Relaxed structures: InGa6AlP8

One point defect at a time was put into InGa6AlP8: P vacancy (site 4 of 8); P vacancy (site 6 of 8); Al-on-Ga antisite (site 5 of 6). The perfect cell has 32 atoms. Its lattice was held, and the atoms relaxed.

InGa6AlP8 (P1), relaxed in r2SCAN+D3(BJ)-ATM:
32
Lattice="6.5366 1.9325 0.0126 0.0016 7.7246 0.0007 -2.2918 -3.8616 13.2132" pbc="T T T"
P 1.038 3.862 0.032
P 1.039 7.724 0.032
In 1.818 1.931 1.448
In 1.819 5.793 1.448
Ga 4.356 1.933 1.905
Ga 4.357 5.796 1.905
P 4.909 3.865 3.172
P 4.91 7.727 3.173
P 0.515 1.93 3.631
P 0.516 5.793 3.632
Ga 1.182 -0.001 4.836
Ga 1.182 3.862 4.837
Ga 3.62 0.002 5.188
Ga 3.621 3.864 5.188
P 4.296 1.934 6.422
P 4.297 5.796 6.422
P -0.072 0 6.836
P -0.071 3.862 6.836
Ga 0.605 1.931 8.045
Ga 0.606 5.793 8.045
Al 3.081 1.933 8.479
Al 3.082 5.796 8.479
P 3.704 0.002 9.735
P 3.705 3.865 9.735
P -0.643 -1.932 10.055
P -0.642 1.931 10.055
Ga 0.017 0 11.265
Ga 0.017 3.862 11.265
Ga 2.426 0.003 11.767
Ga 2.427 3.865 11.768
P 3.112 -1.928 12.993
P 3.113 1.934 12.993

A neutral P vacancy (site 4 of 8) in InGa6AlP8 (P1), 32-atom cell, relaxed in r2SCAN:
31
Lattice="6.5593 1.9381 0.0111 -0.001 7.7556 0.0006 -2.3018 -3.8764 13.2651" pbc="T T T"
P 1.014 3.902 0.067
In 1.797 1.923 1.463
In 1.778 5.862 1.526
Ga 4.356 1.948 1.905
Ga 4.346 5.841 1.93
P 4.894 3.891 3.183
P 4.89 7.786 3.213
P 0.469 1.948 3.685
P 0.467 5.936 3.763
Ga 1.166 3.923 4.823
Ga 1.093 0.115 5.136
Ga 3.618 3.798 5.242
Ga 3.654 0.14 5.308
P 4.632 1.993 6.438
P 4.267 5.825 6.405
P -0.131 3.835 6.812
Ga 0.667 1.839 7.921
Ga 0.662 5.583 8.174
Al 3.213 1.929 8.34
Al 3.146 5.802 8.497
P 3.678 0.014 9.736
P 3.716 3.836 9.724
P -0.62 1.88 9.978
P -0.694 -1.933 10.083
Ga 0.02 3.832 11.248
Ga -0.007 0.008 11.321
Ga 2.417 0.002 11.806
Ga 2.435 3.867 11.781
P 3.108 -1.945 13.019
P 3.099 1.945 13.047
P -1.275 3.87 13.259

A neutral P vacancy (site 4 of 8) in InGa6AlP8 (P1), 32-atom cell, relaxed in PBEsol:
31
Lattice="6.5401 1.9317 0.0102 -0.0015 7.7316 0.001 -2.2967 -3.8637 13.2162" pbc="T T T"
P 1.013 3.893 0.085
In 1.792 1.908 1.462
In 1.766 5.855 1.535
Ga 4.348 1.939 1.897
Ga 4.331 5.826 1.931
P 4.879 3.876 3.174
P 4.874 7.765 3.215
P 0.474 1.924 3.683
P 0.471 5.931 3.772
Ga 1.161 3.904 4.806
Ga 1.044 0.119 5.205
Ga 3.612 3.773 5.229
Ga 3.63 0.153 5.298
P 4.698 1.99 6.415
P 4.254 5.806 6.367
P -0.13 3.816 6.791
Ga 0.65 1.778 7.846
Ga 0.645 5.616 8.11
Al 3.205 1.923 8.28
Al 3.133 5.793 8.457
P 3.66 0.025 9.699
P 3.698 3.822 9.677
P -0.619 1.864 9.919
P -0.695 -1.919 10.04
Ga 0.023 3.816 11.178
Ga -0.015 0.011 11.286
Ga 2.426 3.854 11.732
Ga 2.404 0.006 11.764
P 3.097 -1.94 12.965
P 3.084 1.941 13.003
P -1.264 3.857 13.197

A neutral P vacancy (site 4 of 8) in InGa6AlP8 (P1), 32-atom cell, relaxed in r2SCAN+D3(BJ)-ATM:
31
Lattice="6.5366 1.9325 0.0126 0.0016 7.7246 0.0007 -2.2918 -3.8616 13.2132" pbc="T T T"
P 1.011 3.891 0.074
In 1.795 1.912 1.457
In 1.773 5.847 1.533
Ga 4.345 1.943 1.898
Ga 4.334 5.823 1.928
P 4.881 3.878 3.171
P 4.877 7.761 3.208
P 0.474 1.938 3.675
P 0.47 5.929 3.766
Ga 1.165 3.912 4.803
Ga 1.068 0.13 5.168
Ga 3.609 3.784 5.222
Ga 3.632 0.144 5.289
P 4.632 1.987 6.415
P 4.256 5.804 6.377
P -0.125 3.812 6.786
Ga 0.664 1.792 7.853
Ga 0.662 5.565 8.138
Al 3.201 1.922 8.303
Al 3.138 5.783 8.462
P 3.664 0.017 9.7
P 3.707 3.821 9.683
P -0.61 1.863 9.921
P -0.691 -1.924 10.043
Ga 0.028 3.809 11.19
Ga -0.006 0.009 11.28
Ga 2.431 3.852 11.733
Ga 2.409 0.004 11.763
P 3.1 -1.937 12.966
P 3.09 1.94 12.999
P -1.261 3.852 13.197

A neutral P vacancy (site 6 of 8) in InGa6AlP8 (P1), 32-atom cell, relaxed in r2SCAN:
31
Lattice="6.5593 1.9381 0.0111 -0.001 7.7556 0.0006 -2.3018 -3.8764 13.2651" pbc="T T T"
P 1.015 7.693 0.105
P 0.95 4.045 0.173
In 1.805 1.99 1.357
Ga 4.35 1.859 1.897
In 1.474 5.917 2.007
Ga 4.247 5.904 1.967
P 4.881 3.869 3.122
P 5.245 7.758 3.089
P 0.47 1.931 3.554
Ga 1.315 -0.022 4.695
Ga 1.268 3.661 4.936
Ga 3.823 0.008 5.034
Ga 3.717 3.854 5.185
P 4.374 1.907 6.4
P 4.3 5.828 6.401
P 0.009 -0.048 6.744
P -0.097 3.894 6.845
Ga 0.643 1.912 8.023
Ga 0.603 5.826 8.107
Al 3.125 1.93 8.47
Al 3.095 5.817 8.497
P 3.715 3.871 9.742
P 3.692 0.004 9.766
P -0.652 1.936 10.061
P -0.682 -1.916 10.151
Ga -0.011 3.859 11.34
Ga -0.049 0.054 11.406
Ga 2.399 0.009 11.82
Ga 2.416 3.884 11.801
P 3.113 -1.931 13.025
P 3.035 1.952 13.067

A neutral P vacancy (site 6 of 8) in InGa6AlP8 (P1), 32-atom cell, relaxed in PBEsol:
31
Lattice="6.5401 1.9317 0.0102 -0.0015 7.7316 0.001 -2.2967 -3.8637 13.2162" pbc="T T T"
P 1.024 7.642 0.117
P 0.96 4.034 0.184
In 1.8 1.969 1.35
Ga 4.342 1.839 1.9
In 1.478 5.877 2.028
Ga 4.242 5.899 1.968
P 4.863 3.856 3.101
P 5.278 7.735 3.098
P 0.47 1.928 3.536
Ga 1.297 -0.031 4.671
Ga 1.249 3.717 4.869
Ga 3.803 0.006 5.006
Ga 3.697 3.851 5.157
P 4.344 1.903 6.366
P 4.279 5.815 6.374
P -0.002 -0.049 6.713
P -0.099 3.892 6.807
Ga 0.632 1.911 7.974
Ga 0.586 5.81 8.08
Al 3.104 1.924 8.435
Al 3.075 5.8 8.466
P 3.676 0.005 9.737
P 3.7 3.858 9.709
P -0.648 1.928 10.017
P -0.681 -1.911 10.124
Ga -0.008 3.84 11.299
Ga -0.047 0.056 11.367
Ga 2.393 0.006 11.784
Ga 2.412 3.869 11.76
P 3.108 -1.933 12.985
P 3.03 1.945 13.027

A neutral P vacancy (site 6 of 8) in InGa6AlP8 (P1), 32-atom cell, relaxed in r2SCAN+D3(BJ)-ATM:
31
Lattice="6.5366 1.9325 0.0126 0.0016 7.7246 0.0007 -2.2918 -3.8616 13.2132" pbc="T T T"
P 1.02 7.655 0.108
P 0.95 4.033 0.178
In 1.804 1.98 1.351
Ga 4.339 1.85 1.893
In 1.466 5.89 2.02
Ga 4.229 5.881 1.96
P 4.866 3.854 3.109
P 5.236 7.723 3.082
P 0.472 1.924 3.54
Ga 1.311 -0.032 4.669
Ga 1.262 3.669 4.902
Ga 3.808 0.009 5.015
Ga 3.702 3.845 5.163
P 4.357 1.903 6.374
P 4.286 5.808 6.378
P 0.011 -0.049 6.712
P -0.093 3.882 6.814
Ga 0.644 1.904 7.984
Ga 0.603 5.804 8.077
Al 3.114 1.924 8.437
Al 3.085 5.796 8.467
P 3.679 0.006 9.733
P 3.705 3.856 9.705
P -0.644 1.927 10.018
P -0.677 -1.907 10.116
Ga -0.005 3.841 11.295
Ga -0.045 0.056 11.365
Ga 2.393 0.01 11.778
Ga 2.412 3.869 11.755
P 3.107 -1.924 12.977
P 3.027 1.945 13.019

A neutral Al-on-Ga antisite (site 5 of 6) in InGa6AlP8 (P1), 32-atom cell, relaxed in r2SCAN:
32
Lattice="6.5593 1.9381 0.0111 -0.001 7.7556 0.0006 -2.3018 -3.8764 13.2651" pbc="T T T"
P 1.042 3.876 0.03
P 1.038 7.756 0.034
In 1.823 5.815 1.445
In 1.825 1.939 1.451
Ga 4.373 1.936 1.912
Ga 4.367 5.82 1.906
P 4.917 3.882 3.179
P 4.923 7.752 3.184
P 0.508 1.95 3.639
P 0.513 5.805 3.636
Al 1.133 -0.001 4.844
Ga 1.191 3.878 4.86
Ga 3.621 -0.001 5.204
Ga 3.639 3.879 5.213
P 4.309 1.936 6.448
P 4.32 5.821 6.445
P -0.081 0.002 6.877
P -0.069 3.876 6.866
Ga 0.61 1.942 8.085
Ga 0.611 5.814 8.081
Al 3.095 1.939 8.513
Al 3.099 5.818 8.509
P 3.721 0 9.771
P 3.719 3.879 9.771
P -0.643 -1.941 10.096
P -0.646 1.94 10.099
Ga 0.016 0 11.309
Ga 0.014 3.878 11.314
Ga 2.436 0.001 11.811
Ga 2.435 3.879 11.812
P 3.122 -1.937 13.043
P 3.124 1.94 13.041

A neutral Al-on-Ga antisite (site 5 of 6) in InGa6AlP8 (P1), 32-atom cell, relaxed in PBEsol:
32
Lattice="6.5401 1.9317 0.0102 -0.0015 7.7316 0.001 -2.2967 -3.8637 13.2162" pbc="T T T"
P 1.045 3.863 0.032
P 1.04 7.733 0.037
In 1.819 1.933 1.447
In 1.817 5.797 1.441
Ga 4.36 1.93 1.904
Ga 4.352 5.802 1.898
P 4.898 3.87 3.165
P 4.904 7.728 3.171
P 0.508 1.945 3.624
P 0.514 5.785 3.621
Al 1.135 -0.001 4.827
Ga 1.188 3.866 4.842
Ga 3.614 -0.001 5.184
Ga 3.627 3.867 5.192
P 4.292 1.93 6.42
P 4.304 5.803 6.417
P -0.068 3.864 6.841
P -0.082 0.003 6.853
Ga 0.602 1.936 8.055
Ga 0.603 5.797 8.05
Al 3.079 1.933 8.48
Al 3.083 5.801 8.475
P 3.707 0 9.738
P 3.704 3.868 9.738
P -0.64 -1.935 10.061
P -0.644 1.935 10.064
Ga 0.018 0 11.265
Ga 0.015 3.867 11.272
Ga 2.428 0.002 11.768
Ga 2.427 3.868 11.77
P 3.109 -1.93 12.994
P 3.112 1.935 12.992

A neutral Al-on-Ga antisite (site 5 of 6) in InGa6AlP8 (P1), 32-atom cell, relaxed in r2SCAN+D3(BJ)-ATM:
32
Lattice="6.5366 1.9325 0.0126 0.0016 7.7246 0.0007 -2.2918 -3.8616 13.2132" pbc="T T T"
P 1.04 3.86 0.029
P 1.037 7.726 0.034
In 1.822 1.932 1.446
In 1.821 5.792 1.441
Ga 4.359 1.93 1.906
Ga 4.354 5.798 1.9
P 4.901 3.869 3.168
P 4.908 7.723 3.173
P 0.509 1.942 3.626
P 0.515 5.781 3.623
Al 1.133 -0.001 4.826
Ga 1.191 3.863 4.842
Ga 3.609 0.001 5.185
Ga 3.628 3.865 5.193
P 4.295 1.929 6.423
P 4.307 5.8 6.421
P -0.065 3.86 6.84
P -0.078 0.002 6.851
Ga 0.613 5.791 8.05
Ga 0.61 1.934 8.054
Al 3.084 1.933 8.48
Al 3.09 5.796 8.476
P 3.709 0.002 9.735
P 3.707 3.865 9.735
P -0.639 -1.933 10.057
P -0.641 1.932 10.06
Ga 0.02 0 11.264
Ga 0.019 3.863 11.269
Ga 2.429 0.002 11.766
Ga 2.429 3.865 11.767
P 3.111 -1.928 12.993
P 3.114 1.933 12.991
